Relaxed structures: BiSb3STe5

In BiSb3STe5, a fraction x of the Te atoms was replaced by Se. Every composition used one cell of 10 atoms with 5 of these sites, and the atoms and the lattice relaxed.

BiSb3STe3Se2 (Cm), unstable to distortion according to a learned potential, relaxed in PBE+D3(BJ):
{"group": "Cm", "cell": {"a": 14.638, "b": 4.089, "c": 9.783, "beta": 92.86}, "sites": [["Bi", "2a", 0.2724, 0.5, 0.8053], ["S", "2a", 0.3182, 0.5, 0.3322], ["Sb", "2a", 0.0241, 0, 0.7952], ["Sb", "2a", 0.2276, 0, 0.1909], ["Sb", "2a", 0.4693, 0.5, 0.2177], ["Se", "2a", 0.1397, 0.5, 0.9991], ["Se", "2a", 0.4373, 0, 0.657], ["Te", "2a", 0.0652, 0.5, 0.3785], ["Te", "2a", 0.1735, 0, 0.6179], ["Te", "2a", 0.3728, 0, 0.0062]]}
